Relaxed structures: Ge2Si

In Ge2Si, one Ge atom in 16 (site 2 of 8) was replaced by C, P or Bi. All runs used one cell of 24 atoms, in which the atoms and the lattice relaxed.

Ge2Si (P1), relaxed in r2SCAN:
24
Lattice="-0.0002 -3.9369 6.5027 0.0012 -3.9369 -6.5027 10.2086 -1.9698 -0.0011" pbc="T T T"
Si 7.948 -5.906 -3.683
Ge 4.513 -3.938 -3.64
Ge 9.054 -7.874 -2.855
Si 2.257 -3.938 -2.852
Ge 9.054 -3.937 -2.855
Ge 5.707 -5.906 -2.845
Ge 2.228 -7.874 -0.437
Ge 9.069 -7.874 -0.378
Ge 5.716 -5.907 -0.389
Ge 2.228 -3.937 -0.437
Ge 9.069 -3.937 -0.378
Ge 5.715 -1.97 -0.389
Ge 4.528 -7.875 0.408
Si 1.128 -5.905 0.396
Si 7.957 -5.906 0.448
Ge 4.527 -3.938 0.408
Si 1.127 -1.968 0.396
Si 7.957 -1.969 0.448
Ge 1.157 -5.906 2.817
Si 7.947 -5.906 2.82
Ge 1.156 -1.969 2.817
Ge 4.512 -3.938 2.862
Ge 5.706 -5.906 3.658
Si 2.257 -3.938 3.651

Ge2Si (P1), relaxed in PBEsol:
24
Lattice="-0.0006 -3.9354 6.4925 0.0018 -3.9354 -6.4925 10.1976 -1.9692 -0.0019" pbc="T T T"
Si 7.942 -5.903 -3.678
Ge 4.508 -3.937 -3.633
Ge 9.045 -7.871 -2.852
Ge 9.044 -3.936 -2.852
Ge 5.703 -5.904 -2.842
Si 2.255 -3.937 -2.848
Ge 2.222 -7.871 -0.436
Ge 9.058 -7.871 -0.378
Ge 5.711 -5.905 -0.387
Ge 2.222 -3.936 -0.436
Ge 9.057 -3.936 -0.378
Ge 5.71 -1.969 -0.387
Ge 4.521 -7.872 0.406
Si 1.125 -5.903 0.395
Si 7.95 -5.904 0.447
Ge 4.52 -3.937 0.406
Si 1.124 -1.968 0.395
Si 7.95 -1.968 0.447
Ge 1.157 -5.904 2.812
Si 7.941 -5.903 2.814
Ge 1.157 -1.969 2.812
Ge 4.507 -3.937 2.859
Si 2.254 -3.937 3.644
Ge 5.702 -5.904 3.651

Ge2Si (started in P1), relaxed in HSE06:
{"group": "Cm", "cell": {"a": 20.476, "b": 3.941, "c": 6.506, "beta": 90.0}, "sites": [["Ge", "2a", 0.0559, 0.5, 0.0578], ["Ge", "2a", 0.0566, 0.5, 0.439], ["Ge", "2a", 0.22, 0, 0.0595], ["Ge", "2a", 0.2205, 0, 0.4376], ["Ge", "2a", 0.2783, 0.5, 0.9373], ["Ge", "2a", 0.279, 0.5, 0.5595], ["Ge", "2a", 0.3909, 0.5, 0.0672], ["Ge", "2a", 0.4434, 0, 0.5668], ["Si", "2a", 0.1103, 0, 0.9309], ["Si", "2a", 0.1108, 0, 0.5662], ["Si", "2a", 0.3895, 0.5, 0.4389], ["Si", "2a", 0.4448, 0, 0.9393]]}

C substituting for Ge (site 2 of 8) in Ge2Si (P1), 1 in 16, relaxed in r2SCAN:
24
Lattice="-0.0139 -3.8634 6.3802 0.0133 -3.863 -6.3799 10.0534 -1.9308 -0.0213" pbc="T T T"
Si 7.872 -5.78 -3.632
Ge 4.345 -3.807 -3.602
Ge 9.227 -3.864 -2.962
Si 2.062 -3.603 -2.875
Ge 5.563 -5.767 -2.835
Ge 8.95 -7.711 -2.737
Ge 8.989 -3.858 -0.492
Ge 2.129 -7.726 -0.427
Ge 5.615 -5.786 -0.417
Ge 2.125 -3.86 -0.417
Ge 5.636 -1.939 -0.406
Ge 8.974 -7.725 -0.277
Ge 4.424 -7.728 0.349
Si 7.84 -5.754 0.387
Ge 4.417 -3.862 0.365
Si 7.847 -1.969 0.404
Si 1.096 -1.928 0.451
Si 1.126 -5.797 0.718
Si 7.935 -5.797 2.73
C 1.172 -5.802 2.769
Ge 4.388 -3.933 2.796
Ge 1.143 -1.927 2.809
Si 2.064 -4.127 3.498
Ge 5.693 -5.838 3.551

C substituting for Ge (site 2 of 8) in Ge2Si (P1), 1 in 16, relaxed in PBEsol:
24
Lattice="-0.0148 -3.8658 6.3649 0.012 -3.8674 -6.3658 10.0198 -1.9297 -0.0214" pbc="T T T"
Ge 1.168 -5.792 -3.552
Si 7.848 -5.783 -3.622
Ge 4.316 -3.804 -3.593
Ge 9.201 -3.864 -2.972
Si 2.036 -3.592 -2.872
Ge 5.535 -5.771 -2.836
Ge 8.924 -7.71 -2.719
Ge 8.966 -3.861 -0.506
Ge 2.108 -7.73 -0.434
Ge 5.596 -5.792 -0.418
Ge 2.105 -3.869 -0.422
Ge 5.619 -1.942 -0.404
Ge 8.945 -7.731 -0.263
Ge 4.405 -7.735 0.344
Si 7.82 -5.75 0.382
Ge 4.398 -3.866 0.363
Si 7.83 -1.977 0.405
Si 1.099 -1.929 0.459
Si 1.125 -5.804 0.731
Si 7.921 -5.789 2.721
C 1.164 -5.805 2.759
Ge 4.365 -3.94 2.795
Ge 5.68 -5.846 3.537
Si 2.042 -4.141 3.483

C substituting for Ge (site 2 of 8) in Ge2Si (P1), 1 in 16, relaxed in HSE06:
24
Lattice="-0.0134 -3.8679 6.3828 0.0108 -3.8687 -6.3833 10.053 -1.9308 -0.0192" pbc="T T T"
Si 7.869 -5.787 -3.634
Ge 4.348 -3.804 -3.603
Ge 9.226 -3.863 -2.971
Si 2.061 -3.602 -2.877
Ge 5.551 -5.773 -2.835
Ge 8.941 -7.718 -2.732
Ge 8.988 -3.864 -0.497
Ge 2.127 -7.742 -0.42
Ge 5.611 -5.797 -0.412
Ge 2.125 -3.865 -0.415
Ge 5.634 -1.942 -0.404
Ge 8.966 -7.736 -0.265
Ge 4.43 -7.74 0.345
Si 7.842 -5.758 0.382
Ge 4.423 -3.865 0.359
Si 7.85 -1.973 0.403
Si 1.096 -1.934 0.446
Si 1.123 -5.803 0.726
Si 7.939 -5.796 2.729
C 1.169 -5.804 2.776
Ge 4.392 -3.938 2.797
Ge 1.135 -1.926 2.807
Si 2.064 -4.132 3.506
Ge 5.693 -5.845 3.55

P substituting for Ge (site 2 of 8) in Ge2Si (P1), 1 in 16, relaxed in r2SCAN:
24
Lattice="-0.0119 -3.9822 6.4307 -0.0027 -3.9822 -6.4307 10.1189 -1.9722 -0.0073" pbc="T T T"
Si 7.886 -5.979 -3.645
Ge 4.444 -3.944 -3.616
Ge 8.991 -3.976 -2.873
Ge 8.966 -7.948 -2.794
Ge 5.616 -5.947 -2.844
Si 2.175 -3.96 -2.839
Ge 2.177 -7.974 -0.421
Ge 5.65 -5.957 -0.402
Ge 2.186 -3.964 -0.408
Ge 8.994 -3.967 -0.4
Ge 5.662 -1.99 -0.376
Ge 8.973 -7.95 -0.319
Ge 4.484 -7.949 0.372
Si 1.132 -5.967 0.44
Si 7.889 -5.939 0.419
Ge 4.489 -3.978 0.395
Si 1.116 -1.985 0.395
Si 7.9 -1.995 0.43
P 1.17 -5.965 2.802
Si 7.911 -5.938 2.774
Ge 4.465 -4.001 2.843
Ge 1.132 -1.984 2.787
Ge 5.663 -5.984 3.613
Si 2.181 -3.997 3.579

P substituting for Ge (site 2 of 8) in Ge2Si (P1), 1 in 16, relaxed in PBEsol:
24
Lattice="-0.0108 -3.9833 6.4143 -0.003 -3.9834 -6.4145 10.1052 -1.9738 -0.0062" pbc="T T T"
Si 7.878 -5.986 -3.634
Ge 4.434 -3.941 -3.606
Ge 8.981 -3.977 -2.879
Ge 8.952 -7.95 -2.774
Ge 5.605 -5.946 -2.844
Si 2.168 -3.958 -2.83
Ge 2.17 -7.977 -0.421
Ge 5.645 -5.959 -0.403
Ge 2.181 -3.965 -0.403
Ge 8.982 -3.968 -0.407
Ge 5.656 -1.992 -0.37
Ge 8.958 -7.954 -0.302
Ge 4.479 -7.951 0.365
Si 1.131 -5.97 0.443
Si 7.88 -5.936 0.416
Ge 4.484 -3.982 0.393
Si 1.112 -1.985 0.393
Si 7.893 -2.002 0.43
P 1.169 -5.969 2.797
Si 7.909 -5.935 2.766
Ge 4.462 -4.008 2.841
Ge 1.129 -1.984 2.782
Ge 5.665 -5.989 3.604
Si 2.176 -4.001 3.566

P substituting for Ge (site 2 of 8) in Ge2Si (P1), 1 in 16, relaxed in HSE06:
24
Lattice="-0.0082 -3.9651 6.4588 0.0045 -3.957 -6.4539 10.1653 -1.9756 -0.0088" pbc="T T T"
Si 7.926 -5.953 -3.666
Ge 4.469 -3.938 -3.624
Ge 9.046 -3.96 -2.875
Si 2.195 -3.941 -2.854
Ge 9.02 -7.913 -2.806
Ge 5.659 -5.925 -2.836
Ge 2.2 -7.931 -0.419
Ge 5.686 -5.935 -0.391
Ge 9.045 -3.958 -0.396
Ge 2.204 -3.949 -0.419
Ge 5.695 -1.982 -0.388
Ge 9.025 -7.921 -0.325
Ge 4.509 -7.919 0.387
Si 1.136 -5.938 0.449
Si 7.929 -5.924 0.432
Ge 4.509 -3.957 0.394
Si 1.126 -1.979 0.399
Si 7.933 -1.992 0.436
P 1.173 -5.94 2.811
Si 7.947 -5.924 2.785
Ge 4.48 -3.98 2.842
Ge 1.135 -1.981 2.794
Ge 5.695 -5.955 3.623
Si 2.194 -3.977 3.601

Bi substituting for Ge (site 2 of 8) in Ge2Si (P1), 1 in 16, relaxed in r2SCAN:
24
Lattice="0.0027 -4.0239 6.5235 0.0021 -4.0233 -6.5231 10.3069 -2.0179 0.0005" pbc="T T T"
Si 8.022 -6.049 -3.695
Ge 4.628 -4.058 -3.657
Ge 5.796 -6.049 -2.852
Si 2.399 -4.229 -2.828
Ge 8.881 -4.018 -2.762
Ge 2.28 -8.031 -0.426
Ge 9.123 -8.049 -0.407
Ge 5.777 -6.036 -0.382
Ge 2.282 -4.042 -0.434
Ge 5.769 -2.019 -0.383
Ge 9.117 -4.027 -0.306
Si 1.126 -6.036 0.228
Si 1.153 -2.014 0.333
Ge 4.604 -8.05 0.402
Ge 4.597 -4.029 0.414
Si 8.03 -6.058 0.457
Si 8.029 -1.996 0.454
Si 7.976 -6.024 2.833
Ge 1.15 -2.017 2.777
Bi 1.159 -6.035 2.887
Ge 4.601 -4.001 2.879
Ge 9.122 -4.031 3.626
Ge 5.73 -6.033 3.674
Si 2.383 -3.824 3.704

Bi substituting for Ge (site 2 of 8) in Ge2Si (P1), 1 in 16, relaxed in PBEsol:
24
Lattice="0.0025 -4.0245 6.5053 0.002 -4.0237 -6.5048 10.2896 -2.0178 0.0005" pbc="T T T"
Si 8.014 -6.049 -3.687
Ge 4.622 -4.059 -3.647
Ge 5.788 -6.048 -2.845
Si 2.392 -4.234 -2.823
Ge 8.858 -4.017 -2.749
Ge 2.275 -8.033 -0.419
Ge 9.106 -8.049 -0.407
Ge 5.769 -6.035 -0.379
Ge 2.277 -4.043 -0.43
Ge 5.763 -2.021 -0.379
Ge 9.102 -4.027 -0.296
Si 1.124 -6.036 0.229
Si 1.152 -2.015 0.323
Ge 4.6 -8.051 0.397
Ge 4.591 -4.029 0.411
Si 8.02 -6.06 0.455
Si 8.021 -1.993 0.451
Si 7.965 -6.024 2.823
Ge 1.141 -2.018 2.762
Bi 1.154 -6.035 2.888
Ge 4.595 -4.002 2.873
Ge 9.103 -4.033 3.611
Ge 5.721 -6.036 3.662
Si 2.376 -3.82 3.694

Bi substituting for Ge (site 2 of 8) in Ge2Si (P1), 1 in 16, relaxed in HSE06:
24
Lattice="-0.0045 -3.9947 6.5491 -0.0013 -3.9883 -6.5452 10.3608 -1.9883 -0.0015" pbc="T T T"
Si 8.053 -5.992 -3.711
Ge 4.642 -4.017 -3.67
Ge 5.826 -5.996 -2.856
Si 2.411 -4.194 -2.833
Ge 8.942 -3.978 -2.78
Ge 2.288 -7.966 -0.432
Ge 9.169 -7.976 -0.403
Ge 5.804 -5.982 -0.384
Ge 2.292 -4.007 -0.441
Ge 5.803 -1.993 -0.389
Ge 9.164 -3.986 -0.316
Si 1.123 -5.984 0.236
Si 1.15 -1.995 0.334
Ge 4.611 -7.978 0.414
Ge 4.61 -3.987 0.416
Si 8.061 -5.997 0.468
Si 8.065 -1.97 0.462
Si 8.006 -5.967 2.841
Ge 1.144 -1.997 2.785
Bi 1.16 -5.984 2.896
Ge 4.612 -3.964 2.881
Ge 9.17 -3.992 3.647
Ge 5.758 -5.976 3.691
Si 2.398 -3.786 3.72
